Relaxed structures: Al2SiO5

In Al2SiO5, one Al atom in 8 (6-fold site) was replaced by Cr, Ag or Bi. All runs used one cell of 32 atoms, in which the atoms and the lattice relaxed.

Cr substituting for Al (6-fold site) in Al2SiO5 (Pnnm), 1 in 8, spin-polarized, relaxed in HSE06:
32
Lattice="0 0 5.6024 7.7807 0.0077 0 0.0078 7.9031 0" pbc="T T T"
O 4.482 2.877 0.002
O 6.988 3.166 0.002
O 0.8 4.745 0.002
O 3.306 5.034 0.002
O 5.981 1.069 1.33
O 1.808 6.842 1.33
Cr 0 0 1.359
Al 3.894 3.955 1.447
O 2.096 2.899 1.468
O 5.692 5.012 1.468
O 3.086 0.792 2.798
Al 4.898 1.101 2.799
Si 1.988 1.984 2.818
O 4.481 2.868 2.796
O 3.308 5.043 2.796
Si 5.8 5.927 2.818
Al 2.89 6.81 2.799
O 4.702 7.119 2.798
O 0.587 1.141 2.866
O 7.201 6.769 2.866
O 2.13 2.921 4.149
O 5.659 4.99 4.149
Al 0 0 4.235
Al 3.894 3.955 4.153
O 5.978 1.069 4.259
O 1.811 6.842 4.259
O 0.623 1.099 5.544
O 7.166 6.811 5.544
Si 5.867 1.998 5.592
Al 1.026 2.867 5.599
Al 6.763 5.044 5.599
Si 1.922 5.913 5.592

Cr substituting for Al (6-fold site) in Al2SiO5 (Pnnm), 1 in 8, spin-polarized, relaxed in PBEsol:
32
Lattice="0 0 5.6199 7.784 0.0115 0 0.0117 7.9228 0" pbc="T T T"
O 4.48 2.877 0.002
O 6.994 3.178 0.002
O 0.802 4.756 0.002
O 3.316 5.058 0.002
O 5.994 1.063 1.337
O 1.802 6.872 1.337
Cr 0 0 1.364
O 2.106 2.919 1.47
Al 3.898 3.967 1.45
O 5.689 5.015 1.47
O 3.088 0.793 2.805
Al 4.906 1.103 2.808
Si 1.99 1.996 2.824
O 4.488 2.875 2.806
O 3.308 5.06 2.806
Si 5.806 5.939 2.824
Al 2.89 6.831 2.808
O 4.708 7.142 2.805
O 0.576 1.155 2.872
O 7.22 6.779 2.872
Al 0 0 4.244
O 2.136 2.937 4.164
Al 3.898 3.967 4.168
O 5.66 4.997 4.164
O 5.991 1.06 4.271
O 1.805 6.874 4.271
O 0.626 1.101 5.567
Si 5.876 1.997 5.61
Al 1.031 2.876 5.619
Al 6.765 5.059 5.619
Si 1.92 5.938 5.61
O 7.169 6.834 5.567

Cr substituting for Al (6-fold site) in Al2SiO5 (Pnnm), 1 in 8, spin-polarized, relaxed in r2SCAN:
32
Lattice="0 0 5.6047 7.7799 0.0088 0 0.009 7.9069 0" pbc="T T T"
O 4.477 2.875 0.001
O 6.987 3.165 0.003
O 0.802 4.751 0.003
O 3.312 5.041 0.001
O 5.977 1.067 1.33
O 1.811 6.848 1.33
Cr 0 0 1.358
Al 3.894 3.958 1.447
O 2.099 2.904 1.468
O 5.69 5.011 1.468
O 3.084 0.795 2.801
Al 4.898 1.101 2.802
Si 1.984 1.988 2.819
O 4.488 2.871 2.797
O 3.301 5.045 2.797
Si 5.805 5.928 2.819
Al 2.891 6.814 2.802
O 4.705 7.121 2.801
O 0.58 1.151 2.87
O 7.209 6.764 2.87
Al 0 0 4.235
O 2.132 2.928 4.151
Al 3.894 3.958 4.155
O 5.657 4.988 4.151
O 5.981 1.066 4.261
O 1.808 6.849 4.261
O 0.634 1.099 5.544
O 7.155 6.816 5.544
Si 5.862 1.997 5.594
Al 1.027 2.871 5.602
Al 6.762 5.045 5.602
Si 1.926 5.918 5.594

Cr substituting for Al (6-fold site) in Al2SiO5 (Pnnm), 1 in 8, spin-polarized, relaxed in r2SCAN+rVV10:
32
Lattice="0 0 5.5978 7.7549 0.0085 0 0.0086 7.8919 0" pbc="T T T"
O 4.455 2.862 0.001
O 6.963 3.157 0.004
O 0.801 4.744 0.004
O 3.309 5.039 0.001
O 5.958 1.058 1.328
O 1.805 6.842 1.328
Cr 0 0 1.357
Al 3.882 3.95 1.445
O 2.095 2.906 1.466
O 5.668 4.995 1.466
O 3.072 0.794 2.798
Al 4.883 1.098 2.798
Si 1.975 1.989 2.815
O 4.479 2.865 2.794
O 3.284 5.035 2.794
Si 5.789 5.911 2.815
Al 2.88 6.803 2.798
O 4.692 7.106 2.798
O 0.57 1.157 2.865
O 7.194 6.743 2.865
O 2.126 2.929 4.146
Al 3.882 3.95 4.15
O 5.638 4.972 4.146
Al 0 0 4.229
O 5.965 1.057 4.255
O 1.799 6.843 4.255
O 0.638 1.097 5.538
O 7.125 6.803 5.538
Si 5.841 1.988 5.587
Al 1.025 2.867 5.596
Al 6.739 5.034 5.596
Si 1.922 5.912 5.587

Ag substituting for Al (6-fold site) in Al2SiO5 (Pnnm), 1 in 8, relaxed in HSE06:
32
Lattice="0.005 -0.001 5.6165 7.9393 -0.1662 0.007 -0.1687 8.0236 -0.0015" pbc="T T T"
Si 5.836 1.958 0.008
Al 0.956 2.95 0.034
O 7.045 3.055 0.042
Al 6.816 4.951 0.017
O 0.709 4.829 0.076
O 5.762 1.042 1.299
O 2.01 6.801 1.309
Al 3.882 3.905 1.445
Ag -0.155 8.017 1.38
O 2.069 2.85 1.488
O 5.711 5.001 1.473
Al 4.876 1.046 2.811
O 4.432 2.817 2.822
O 3.409 5.023 2.808
Si 5.696 5.903 2.84
Al 2.858 6.788 2.834
O 3.085 0.723 2.882
O 0.547 1.173 2.909
Si 2.016 1.946 2.861
O 7.137 6.749 2.929
O 4.65 7.154 2.88
Al 7.667 -0.009 4.246
O 2.064 2.915 4.179
Al 3.895 3.925 4.173
O 5.697 4.954 4.18
O 6.035 1.034 4.265
O 1.844 6.76 4.27
O 0.584 1.127 5.51
O 7.114 6.779 5.516
O 4.499 2.874 5.582
O 3.273 4.916 5.612
Si 1.961 5.905 5.613

Ag substituting for Al (6-fold site) in Al2SiO5 (Pnnm), 1 in 8, relaxed in PBEsol:
32
Lattice="0.0035 -0.0009 5.6443 7.9208 -0.1611 0.005 -0.163 8.0307 -0.0014" pbc="T T T"
Si 5.825 1.945 0.004
Al 0.959 2.951 0.037
Al 6.797 4.953 0.022
O 7.033 3.057 0.053
O 0.709 4.834 0.087
O 5.748 1.024 1.302
O 2.009 6.839 1.306
Al 3.879 3.92 1.446
Ag -0.153 8.023 1.39
O 2.079 2.872 1.491
O 5.681 4.991 1.477
Al 4.88 1.047 2.83
O 4.418 2.82 2.834
O 3.399 5.043 2.823
Al 2.84 6.811 2.849
O 3.079 0.721 2.908
O 0.54 1.193 2.924
Si 2.023 1.963 2.871
Si 5.676 5.9 2.854
O 7.141 6.729 2.942
O 4.642 7.169 2.905
O 2.06 2.94 4.198
Al 3.883 3.933 4.193
O 5.685 4.943 4.2
Al 7.698 -0.035 4.264
O 6.038 1.029 4.28
O 1.787 6.79 4.28
O 0.618 1.123 5.531
O 7.077 6.78 5.539
O 4.478 2.871 5.606
O 3.274 4.947 5.629
Si 1.947 5.931 5.636

Ag substituting for Al (6-fold site) in Al2SiO5 (Pnnm), 1 in 8, relaxed in r2SCAN:
32
Lattice="0.0032 -0.0004 5.6261 7.9236 -0.1501 0.0045 -0.1522 8.0145 -0.0006" pbc="T T T"
Si 5.828 1.956 0.007
Al 0.962 2.949 0.035
Al 6.807 4.954 0.02
O 7.037 3.057 0.052
O 0.717 4.83 0.083
O 5.752 1.036 1.298
O 2.021 6.818 1.304
Al 3.88 3.914 1.446
Ag -0.136 8.006 1.381
O 2.075 2.856 1.489
O 5.702 5.003 1.477
Al 4.875 1.052 2.818
O 4.44 2.825 2.825
O 3.383 5.024 2.813
Si 5.709 5.904 2.847
Al 2.857 6.793 2.839
O 3.08 0.732 2.894
O 0.539 1.192 2.92
Si 2.011 1.955 2.865
O 7.154 6.735 2.94
O 4.656 7.15 2.892
Al 7.678 -0.007 4.248
O 2.065 2.928 4.185
Al 3.889 3.93 4.177
O 5.694 4.95 4.184
O 6.033 1.039 4.27
O 1.822 6.772 4.272
O 0.615 1.125 5.504
O 7.091 6.779 5.513
O 4.489 2.876 5.59
O 3.278 4.933 5.615
Si 1.96 5.916 5.619

Ag substituting for Al (6-fold site) in Al2SiO5 (Pnnm), 1 in 8, relaxed in r2SCAN+rVV10:
32
Lattice="0.0019 0.0002 5.6206 7.8836 -0.139 0.0027 -0.1408 7.9868 0.0003" pbc="T T T"
Si 5.8 1.944 0.003
Al 0.963 2.939 0.037
Al 6.774 4.941 0.024
O 7.006 3.049 0.063
O 0.719 4.818 0.092
O 5.718 1.021 1.292
O 2.024 6.822 1.293
Al 3.864 3.912 1.441
Ag -0.128 7.98 1.38
O 2.075 2.858 1.485
O 5.668 4.986 1.476
Al 4.861 1.052 2.82
O 4.426 2.823 2.819
O 3.353 5.015 2.809
Si 5.693 5.885 2.847
Al 2.843 6.783 2.838
O 3.066 0.736 2.903
O 0.533 1.199 2.913
Si 2.003 1.961 2.861
O 7.142 6.705 2.931
O 4.642 7.128 2.902
Al 7.68 -0.021 4.241
O 2.056 2.934 4.179
Al 3.87 3.923 4.17
O 5.672 4.927 4.178
O 6.018 1.036 4.262
O 1.779 6.77 4.26
O 0.634 1.117 5.5
O 7.052 6.763 5.509
O 4.46 2.867 5.581
O 3.272 4.94 5.601
Si 1.949 5.913 5.61

Bi substituting for Al (6-fold site) in Al2SiO5 (Pnnm), 1 in 8, relaxed in HSE06 (doubtful: the result may have an error that comes from the set-up or the analysis):
32
Lattice="0.018 -0.0732 5.6548 8.1182 -0.2804 0.0255 -0.289 8.1031 -0.101" pbc="T T T"
O 0.696 4.744 -0.043
Al 6.913 4.819 -0.01
O 3.243 5.021 -0.046
Si 1.864 5.898 -0.001
O 7.114 2.937 0.084
O 5.517 1.024 1.078
O 1.877 6.797 1.312
Bi 7.589 -0.048 1.423
O 2.033 2.77 1.448
Al 3.925 3.997 1.391
O 5.762 4.961 1.469
Al 4.914 1.083 2.746
O 4.335 2.818 2.729
Si 2.162 1.877 2.826
O 3.355 5.038 2.783
Al 2.917 6.798 2.751
O 4.774 7.097 2.776
O 3.231 0.607 2.896
Si 5.833 5.825 2.895
O 0.836 0.924 3.004
O 7.339 6.47 2.989
O 5.972 1.162 4.122
Al 3.853 3.926 4.141
O 2.159 2.861 4.156
O 5.692 4.843 4.202
Al 0.229 7.733 4.184
O 1.809 6.763 4.275
O 0.649 1.02 5.478
Si 5.791 1.951 5.489
O 7.469 6.47 5.493
Al 0.991 2.803 5.594
O 4.514 2.943 5.559

Bi substituting for Al (6-fold site) in Al2SiO5 (Pnnm), 1 in 8, relaxed in PBEsol (doubtful: the result may have an error that comes from the set-up or the analysis):
32
Lattice="0.0137 -0.0598 5.7071 8.0577 -0.279 0.0192 -0.2852 8.1112 -0.0824" pbc="T T T"
O 0.679 4.764 -0.032
Al 6.85 4.828 -0.01
O 3.231 5.05 -0.033
Si 1.842 5.931 0.004
O 7.075 2.936 0.087
O 5.506 1.02 1.127
O 1.829 6.833 1.33
Bi 7.58 -0.061 1.424
Al 3.822 3.965 1.409
O 2.051 2.826 1.454
O 5.719 4.944 1.484
Al 4.899 1.032 2.802
O 4.235 2.776 2.78
O 3.325 5.048 2.813
Al 2.875 6.807 2.78
O 4.745 7.114 2.804
O 3.197 0.586 2.929
Si 2.203 1.932 2.863
Si 5.792 5.817 2.91
O 0.823 1.005 3.038
O 7.308 6.465 3.017
O 5.94 1.136 4.198
O 2.138 2.918 4.208
Al 3.823 3.95 4.201
O 5.638 4.826 4.231
Al 0.215 7.789 4.225
O 1.792 6.796 4.318
O 0.684 1.044 5.523
O 7.383 6.5 5.509
Si 5.75 1.948 5.562
Al 0.974 2.836 5.645
O 4.461 2.939 5.626

Bi substituting for Al (6-fold site) in Al2SiO5 (Pnnm), 1 in 8, relaxed in r2SCAN (doubtful: the result may have an error that comes from the set-up or the analysis):
32
Lattice="0.0209 -0.0722 5.6622 8.106 -0.2658 0.0299 -0.2742 8.0962 -0.0999" pbc="T T T"
O 0.701 4.749 -0.033
Al 6.909 4.826 -0.006
O 3.252 5.031 -0.042
Si 1.872 5.905 0.004
O 7.112 2.937 0.092
O 5.498 1.015 1.076
O 1.874 6.811 1.317
Bi 7.579 -0.031 1.428
Al 3.922 3.994 1.395
O 2.046 2.779 1.454
O 5.763 4.965 1.471
O 4.361 2.825 2.736
Al 4.915 1.083 2.756
Si 2.154 1.885 2.837
O 3.347 5.039 2.787
Al 2.92 6.801 2.759
O 4.781 7.098 2.785
O 3.225 0.617 2.911
Si 5.845 5.828 2.898
O 0.823 0.943 3.018
O 7.354 6.468 2.989
O 5.984 1.155 4.131
Al 3.862 3.933 4.147
O 2.165 2.874 4.165
O 5.696 4.844 4.207
Al 0.237 7.734 4.189
O 1.816 6.766 4.283
O 0.677 1.02 5.488
Si 5.792 1.948 5.498
O 7.452 6.484 5.489
Al 0.999 2.807 5.607
O 4.515 2.942 5.565

Bi substituting for Al (6-fold site) in Al2SiO5 (Pnnm), 1 in 8, relaxed in r2SCAN+rVV10 (doubtful: the result may have an error that comes from the set-up or the analysis):
32
Lattice="0.0249 -0.0718 5.6598 8.0575 -0.2595 0.036 -0.2672 8.0688 -0.0998" pbc="T T T"
O 0.694 4.742 -0.024
Al 6.866 4.814 -0.001
O 3.244 5.029 -0.036
Si 1.864 5.9 0.008
O 7.074 2.92 0.106
O 5.451 0.989 1.066
O 1.854 6.808 1.32
Bi 7.544 -0.027 1.434
Al 3.881 3.968 1.396
O 2.05 2.788 1.456
O 5.733 4.943 1.472
O 4.34 2.809 2.739
Al 4.897 1.066 2.757
Si 2.151 1.894 2.844
O 3.325 5.023 2.787
Al 2.904 6.782 2.762
O 4.765 7.076 2.79
O 3.205 0.615 2.924
Si 5.824 5.802 2.896
O 0.81 0.967 3.024
O 7.335 6.437 2.985
O 5.976 1.145 4.125
Al 3.848 3.925 4.149
O 2.156 2.884 4.168
O 5.67 4.818 4.205
Al 0.237 7.72 4.184
O 1.811 6.752 4.284
O 0.699 1.017 5.492
Si 5.762 1.93 5.495
O 7.394 6.476 5.481
Al 0.997 2.803 5.608
O 4.487 2.924 5.562
